Relaxed structures: Au6Cu5

In Au6Cu5, one Au atom in 18 (next to 5 Au and 6 Cu) was replaced by Zn, Ag or Cd. All runs used one cell of 33 atoms, in which the atoms and the lattice relaxed.

Au6Cu5 (Immm), relaxed in r2SCAN:
{"group": "Immm", "cell": {"a": 4.007, "b": 7.01, "c": 12.0}, "sites": [["Au", "4h", 0, 0.2262, 0.5], ["Au", "8l", 0, 0.2598, 0.1632], ["Cu", "2a", 0, 0, 0], ["Cu", "4i", 0, 0, 0.3231], ["Cu", "4j", 0, 0.5, 0.3409]]}

Au6Cu5 (Immm), relaxed in HSE06:
{"group": "Immm", "cell": {"a": 3.985, "b": 7.215, "c": 11.959}, "sites": [["Au", "4h", 0, 0.229, 0.5], ["Au", "8l", 0, 0.2591, 0.1637], ["Cu", "2a", 0, 0, 0], ["Cu", "4i", 0, 0, 0.3241], ["Cu", "4j", 0, 0.5, 0.3403]]}

Zn substituting for Au (next to 5 Au and 6 Cu) in Au6Cu5 (Immm), 1 in 18, relaxed in r2SCAN:
{"group": "Imm2", "cell": {"a": 11.942, "b": 12.037, "c": 6.983}, "sites": [["Au", "2a", 0, 0, 0.287], ["Au", "4c", 0.1626, 0.5, 0.7349], ["Au", "4c", 0.1634, 0.5, 0.2644], ["Au", "4d", 0, 0.3333, 0.7277], ["Au", "4d", 0, 0.3333, 0.2733], ["Au", "8e", 0.158, 0.1627, 0.7391], ["Au", "8e", 0.1637, 0.1666, 0.2595], ["Cu", "2b", 0, 0.5, 0.0006], ["Cu", "4c", 0.1528, 0, 0.9988], ["Cu", "4c", 0.1791, 0, 0.5003], ["Cu", "4d", 0, 0.163, 0.0019], ["Cu", "8e", 0.1601, 0.3331, 0.0004], ["Cu", "8e", 0.1782, 0.331, 0.4995], ["Zn", "2a", 0, 0, 0.7159]]}

Zn substituting for Au (next to 5 Au and 6 Cu) in Au6Cu5 (Immm), 1 in 18, relaxed in PBEsol:
{"group": "Imm2", "cell": {"a": 11.82, "b": 11.916, "c": 6.964}, "sites": [["Au", "2b", 0, 0.5, 0.2851], ["Au", "4c", 0.1629, 0, 0.7353], ["Au", "4c", 0.1637, 0, 0.2641], ["Au", "4d", 0, 0.1661, 0.2772], ["Au", "4d", 0, 0.1663, 0.7238], ["Au", "8e", 0.1581, 0.3368, 0.7382], ["Au", "8e", 0.1633, 0.3333, 0.261], ["Cu", "2a", 0, 0, 0.0007], ["Cu", "4c", 0.1528, 0.5, 0.9987], ["Cu", "4c", 0.1793, 0.5, 0.5003], ["Cu", "4d", 0, 0.3351, 0.0019], ["Cu", "8e", 0.1586, 0.167, 0.0003], ["Cu", "8e", 0.1798, 0.1685, 0.4996], ["Zn", "2b", 0, 0.5, 0.7152]]}

Zn substituting for Au (next to 5 Au and 6 Cu) in Au6Cu5 (Immm), 1 in 18, relaxed in HSE06:
{"group": "Imm2", "cell": {"a": 11.942, "b": 11.98, "c": 7.164}, "sites": [["Au", "2b", 0, 0.5, 0.2803], ["Au", "4c", 0.1628, 0, 0.7379], ["Au", "4c", 0.1642, 0, 0.2613], ["Au", "4d", 0, 0.166, 0.275], ["Au", "4d", 0, 0.1667, 0.7262], ["Au", "8e", 0.1585, 0.3371, 0.7401], ["Au", "8e", 0.1641, 0.333, 0.2591], ["Cu", "2a", 0, 0, 0.0008], ["Cu", "4c", 0.1555, 0.5, 0], ["Cu", "4c", 0.1782, 0.5, 0.4992], ["Cu", "4d", 0, 0.3345, 0.0025], ["Cu", "8e", 0.1595, 0.1672, 0.0003], ["Cu", "8e", 0.1783, 0.1682, 0.4997], ["Zn", "2b", 0, 0.5, 0.7176]]}

Ag substituting for Au (next to 5 Au and 6 Cu) in Au6Cu5 (Immm), 1 in 18, relaxed in r2SCAN (doubtful: the cells may differ in a second way, such as a distortion that only some of them made, so their differences needn't come from the stated change):
{"group": "Imm2", "cell": {"a": 12.256, "b": 12.338, "c": 6.674}, "sites": [["Ag", "2a", 0, 0, 0.717], ["Au", "2a", 0, 0, 0.2727], ["Au", "4c", 0.1586, 0.5, 0.7342], ["Au", "4c", 0.1614, 0.5, 0.2649], ["Au", "4d", 0, 0.3307, 0.7282], ["Au", "4d", 0, 0.3337, 0.2734], ["Au", "8e", 0.1612, 0.1666, 0.2625], ["Au", "8e", 0.1619, 0.165, 0.7391], ["Cu", "2b", 0, 0.5, 0.0011], ["Cu", "4c", 0.1598, 0, 0.0012], ["Cu", "4c", 0.1817, 0, 0.4969], ["Cu", "4d", 0, 0.1658, 0.0002], ["Cu", "8e", 0.1603, 0.3336, 0.9997], ["Cu", "8e", 0.1777, 0.3321, 0.5015]]}

Ag substituting for Au (next to 5 Au and 6 Cu) in Au6Cu5 (Immm), 1 in 18, relaxed in PBEsol:
{"group": "Imm2", "cell": {"a": 11.887, "b": 11.917, "c": 6.958}, "sites": [["Ag", "2a", 0, 0, 0.7136], ["Au", "2a", 0, 0, 0.2795], ["Au", "4c", 0.1608, 0.5, 0.7354], ["Au", "4c", 0.1626, 0.5, 0.2641], ["Au", "4d", 0, 0.3308, 0.7252], ["Au", "4d", 0, 0.333, 0.2761], ["Au", "8e", 0.1632, 0.166, 0.2601], ["Au", "8e", 0.1636, 0.1653, 0.7409], ["Cu", "2b", 0, 0.5, 0.0004], ["Cu", "4c", 0.1567, 0, 0.0001], ["Cu", "4c", 0.1822, 0, 0.4986], ["Cu", "4d", 0, 0.1651, 0], ["Cu", "8e", 0.1582, 0.3337, 0.0001], ["Cu", "8e", 0.1775, 0.3316, 0.5008]]}

Ag substituting for Au (next to 5 Au and 6 Cu) in Au6Cu5 (Immm), 1 in 18, relaxed in HSE06 (doubtful: it relaxed to a cell whose proportions differ from the given one's by over 8%):
{"group": "Imm2", "cell": {"a": 11.952, "b": 11.989, "c": 7.198}, "sites": [["Ag", "2a", 0, 0, 0.4508], ["Au", "2a", 0, 0, 0.8921], ["Au", "4c", 0.1672, 0.5, 0.3948], ["Au", "4c", 0.1697, 0.5, 0.9367], ["Au", "4d", 0, 0.337, 0.4045], ["Au", "4d", 0, 0.3392, 0.9294], ["Au", "8e", 0.1654, 0.1648, 0.4237], ["Au", "8e", 0.1659, 0.1638, 0.9083], ["Cu", "2b", 0, 0.5, 0.6661], ["Cu", "4c", 0.1653, 0, 0.1667], ["Cu", "4d", 0, 0.159, 0.1662], ["Cu", "4d", 0, 0.1813, 0.6686], ["Cu", "8e", 0.1665, 0.3405, 0.6666], ["Cu", "8e", 0.1684, 0.3247, 0.1657]]}

Cd substituting for Au (next to 5 Au and 6 Cu) in Au6Cu5 (Immm), 1 in 18, relaxed in r2SCAN:
{"group": "Imm2", "cell": {"a": 12.05, "b": 12.079, "c": 6.975}, "sites": [["Au", "2b", 0, 0.5, 0.5555], ["Au", "4c", 0.168, 0, 0.0608], ["Au", "4c", 0.1712, 0, 0.6028], ["Au", "4d", 0, 0.1577, 0.6014], ["Au", "4d", 0, 0.1606, 0.066], ["Au", "8e", 0.1641, 0.3353, 0.0891], ["Au", "8e", 0.1658, 0.3362, 0.5754], ["Cd", "2b", 0, 0.5, 0.1321], ["Cu", "2a", 0, 0, 0.3322], ["Cu", "4c", 0.1646, 0.5, 0.8321], ["Cu", "4d", 0, 0.313, 0.338], ["Cu", "4d", 0, 0.3415, 0.831], ["Cu", "8e", 0.1657, 0.1596, 0.3331], ["Cu", "8e", 0.1701, 0.175, 0.8315]]}

Cd substituting for Au (next to 5 Au and 6 Cu) in Au6Cu5 (Immm), 1 in 18, relaxed in PBEsol:
{"group": "Imm2", "cell": {"a": 11.914, "b": 11.95, "c": 6.964}, "sites": [["Au", "2b", 0, 0.5, 0.5544], ["Au", "4c", 0.1679, 0, 0.0573], ["Au", "4c", 0.1709, 0, 0.6067], ["Au", "4d", 0, 0.1581, 0.601], ["Au", "4d", 0, 0.1609, 0.0661], ["Au", "8e", 0.1645, 0.3352, 0.0901], ["Au", "8e", 0.1658, 0.3364, 0.5745], ["Cd", "2b", 0, 0.5, 0.1315], ["Cu", "2a", 0, 0, 0.3321], ["Cu", "4c", 0.1655, 0.5, 0.8323], ["Cu", "4d", 0, 0.3129, 0.3375], ["Cu", "4d", 0, 0.3421, 0.8312], ["Cu", "8e", 0.1658, 0.1582, 0.3332], ["Cu", "8e", 0.1698, 0.1764, 0.8316]]}

Cd substituting for Au (next to 5 Au and 6 Cu) in Au6Cu5 (Immm), 1 in 18, relaxed in HSE06:
{"group": "Imm2", "cell": {"a": 11.98, "b": 12.055, "c": 7.171}, "sites": [["Au", "2b", 0, 0.5, 0.5546], ["Au", "4c", 0.1682, 0, 0.0592], ["Au", "4c", 0.1714, 0, 0.6048], ["Au", "4d", 0, 0.1581, 0.5989], ["Au", "4d", 0, 0.1609, 0.0683], ["Au", "8e", 0.1643, 0.3345, 0.0883], ["Au", "8e", 0.1656, 0.3357, 0.5762], ["Cd", "2b", 0, 0.5, 0.1323], ["Cu", "2a", 0, 0, 0.3322], ["Cu", "4c", 0.1653, 0.5, 0.8319], ["Cu", "4d", 0, 0.313, 0.3378], ["Cu", "4d", 0, 0.3406, 0.8308], ["Cu", "8e", 0.1663, 0.1586, 0.3331], ["Cu", "8e", 0.1698, 0.1753, 0.8317]]}
